Crystal record: RuPtPd4Bi6 (R-3)

RuPtPd4Bi6 was built from PtPd2Bi3 (R-3c; itself made from BiPd by substitution) by replacing 50% of the Pt by Ru in an ordered pattern.

Method
PBEsol: plane-wave DFT (VASP), gave the structure
PET-OMat-S: machine-learned potential, relaxed for itself

Computing times, on virtual CPUs of a shared server
Method | k-points | One run
PBEsol (VASP) | 6×6×6 | 2.4 min on 4 CPUs
LAK (VASP) | 6×6×6 | 2.9 min on 12 CPUs
PET-OMat-S | n/a | under 1 s on 1 CPU
One run is the wall time to compute the 12-atom cell from scratch, at fixed geometry with those k-points, plus any analysis of its bands, orbitals and charges, which differs between methods.

The density of states is a broadened average over interpolated bands, and can be 20% or more from the value at the Fermi level itself.

Structure
data_RuPtPd4Bi6
_symmetry_space_group_name_H-M 'R-3'
_symmetry_Int_Tables_number 148
_cell_length_a 7.376
_cell_length_b 7.376
_cell_length_c 16.731
_cell_angle_alpha 90
_cell_angle_beta 90
_cell_angle_gamma 120
loop_
_atom_site_label
_atom_site_fract_x
_atom_site_fract_y
_atom_site_fract_z
Pd1 0 0 0.33
Pd2 0 0 0.1664
Ru1 0 0 0.5
Pt1 0 0 0
Bi1 0.0082 0.3408 0.0846

Properties
Method | Formation energy (eV/atom) | Volume per atom (Å³) | Bulk modulus (GPa) | Density of states within 0.4 eV of E_F (states/eV per atom)
PBEsol | −0.192 | 21.90 | n/a | 0.55
PET-OMat-S | −0.160 | 22.87 | 90 | n/a

It has no band gap in PBEsol.

Stability
At 0 K, PET-OMat-S finds no imaginary vibration at the zone centre.